Orthorhombic La2OsCuSi4 from first principles

La2OsCuSi4 was modelled from La2FeRhSi4 (Amm2) by replacing Fe by Os, then replacing Rh by Cu.

Method
The geometry is from PBEsol (GPAW, 650 eV cutoff) under symmetry constraints. Values from the machine-learned potential SevenNet-0 and r2SCAN (VASP) follow a separate relaxation.

Computing times, on virtual CPUs of a shared Intel Xeon server
Method | k-points | One run
PBEsol (GPAW) | 10×9×9 | 27 min on 8 CPUs
r2SCAN (VASP) | 10×9×9 | not given
SevenNet-0 | n/a | under 1 s on 1 CPU
One run is the wall time to compute the 8-atom cell from scratch, at fixed geometry with those k-points, plus any analysis of its bands, orbitals and charges, which differs between methods.

The density of states is a broadened average over interpolated bands, and can be 20% or more from the value at the Fermi level itself.

Structure
The crystal is orthorhombic (Amm2). Its primitive cell in extended XYZ format, in Å:
8
Lattice="4.0989 0 0 0 0.0005 -4.1809 0 8.6164 2.0915" pbc="T T T"
Si 0 2.419 -2.09
Si 0 4.896 -2.09
Si 2.049 7.301 0.001
Si 2.049 1.161 -2.09
Os 0 6.097 0.001
Cu 2.049 6.109 -2.09
La 0 0.036 0
La 2.049 3.561 0

Properties
Formation energy (eV/atom): PBEsol gives −0.651, SevenNet-0 gives −0.664, r2SCAN gives −0.663
Volume per atom (Å³): PBEsol gives 18.46, SevenNet-0 gives 18.99, r2SCAN gives 18.92
Bulk modulus (GPa): SevenNet-0 gives 102
Density of states at E_F (states/eV per atom): PBEsol gives 0.47, r2SCAN gives 0.44

It has no band gap in PBEsol.

Stability
At 0 K, SevenNet-0 finds no imaginary vibration in a supercell of 32 atoms.